Relaxed structures: Mo2Co3Si4

Films of Mo2Co3Si4 with (010) faces were cut to different thicknesses. Each has the bulk's composition, and bare surfaces. Indices refer to the conventional cell of the ordered crystal (Imm2). The in-plane lattice was held at the bulk's, and all atoms relaxed.

The (010) surface of Mo2Co3Si4 (Imm2), 5.8 Å film, relaxed in r2SCAN (VASP):
9
Lattice="5.4664 0 0 0 3.8464 0 0 0 16.8681" pbc="T T F"
Si 1.402 0 6.549
Mo 4.116 0 6.509
Co 2.768 1.923 6.675
Co 5.375 0 8.434
Si 1.283 1.923 8.434
Si 4.103 1.923 8.434
Co 2.768 1.923 10.193
Si 1.402 0 10.319
Mo 4.116 0 10.359

The (010) surface of Mo2Co3Si4 (Imm2), 5.8 Å film, relaxed in PBEsol (VASP):
9
Lattice="5.4498 0 0 0 3.8356 0 0 0 16.8681" pbc="T T F"
Si 1.396 0 6.54
Mo 4.099 0 6.519
Co 2.758 1.918 6.669
Co 5.365 0 8.434
Si 1.294 1.918 8.434
Si 4.085 1.918 8.434
Co 2.758 1.918 10.199
Si 1.396 0 10.328
Mo 4.099 0 10.349

The (010) surface of Mo2Co3Si4 (Imm2), 11.6 Å film, relaxed in r2SCAN (VASP):
18
Lattice="5.4664 0 0 0 3.8464 0 0 0 22.6507" pbc="T T F"
Si 1.407 0 6.48
Mo 4.155 0 6.514
Co 2.791 1.923 6.65
Si 1.31 1.923 8.341
Si 4.106 1.923 8.412
Co 5.419 0 8.466
Si 1.344 0 10.3
Mo 4.081 0 10.365
Co 2.719 1.923 10.353
Co 5.452 0 12.298
Mo 1.348 1.923 12.286
Si 4.077 1.923 12.351
Si 1.372 0 14.239
Co 2.686 1.923 14.184
Si 4.043 0 14.31
Co 0.058 0 16.001
Mo 1.422 1.923 16.137
Si 4.14 1.923 16.17

The (010) surface of Mo2Co3Si4 (Imm2), 11.6 Å film, relaxed in PBEsol (VASP):
18
Lattice="5.4498 0 0 0 3.8356 0 0 0 22.6507" pbc="T T F"
Si 1.404 0 6.479
Mo 4.143 0 6.532
Co 2.783 1.918 6.651
Si 1.312 1.918 8.348
Si 4.089 1.918 8.42
Co 5.404 0 8.469
Si 1.337 0 10.315
Mo 4.07 0 10.365
Co 2.709 1.918 10.352
Co 5.433 0 12.299
Mo 1.345 1.918 12.285
Si 4.062 1.918 12.336
Si 1.364 0 14.231
Co 2.679 1.918 14.182
Si 4.037 0 14.303
Co 0.058 0 15.999
Mo 1.418 1.918 16.119
Si 4.128 1.918 16.172

The (010) surface of Mo2Co3Si4 (Imm2), 17.3 Å film, relaxed in r2SCAN (VASP):
27
Lattice="5.4664 0 0 0 3.8464 0 0 0 28.4332" pbc="T T F"
Si 1.406 0 6.433
Mo 4.167 0 6.497
Co 2.805 1.923 6.636
Si 1.304 1.923 8.289
Si 4.103 1.923 8.4
Co 5.424 0 8.47
Si 1.351 0 10.284
Mo 4.087 0 10.35
Co 2.718 1.923 10.361
Co 5.463 0 12.312
Mo 1.351 1.923 12.269
Si 4.084 1.923 12.332
Si 1.388 0 14.217
Si 4.094 0 14.217
Co 2.726 1.923 14.217
Co 5.463 0 16.121
Si 4.084 1.923 16.101
Mo 1.351 1.923 16.164
Si 1.351 0 18.149
Mo 4.087 0 18.083
Co 2.718 1.923 18.072
Co 5.424 0 19.963
Si 4.103 1.923 20.033
Si 1.304 1.923 20.144
Co 2.805 1.923 21.797
Mo 4.167 0 21.937
Si 1.406 0 22

The (010) surface of Mo2Co3Si4 (Imm2), 17.3 Å film, relaxed in PBEsol (VASP):
27
Lattice="5.4498 0 0 0 3.8356 0 0 0 28.4332" pbc="T T F"
Si 1.405 0 6.449
Mo 4.155 0 6.529
Co 2.797 1.918 6.651
Si 1.307 1.918 8.314
Si 4.088 1.918 8.421
Co 5.408 0 8.482
Si 1.344 0 10.31
Mo 4.076 0 10.361
Co 2.708 1.918 10.368
Co 5.444 0 12.317
Mo 1.346 1.918 12.278
Si 4.068 1.918 12.326
Si 1.381 0 14.217
Si 4.08 0 14.217
Co 2.716 1.918 14.217
Co 5.444 0 16.116
Si 4.068 1.918 16.107
Mo 1.346 1.918 16.155
Si 1.344 0 18.123
Mo 4.076 0 18.072
Co 2.708 1.918 18.065
Co 5.408 0 19.951
Si 4.088 1.918 20.012
Si 1.307 1.918 20.119
Co 2.797 1.918 21.782
Mo 4.155 0 21.904
Si 1.405 0 21.984
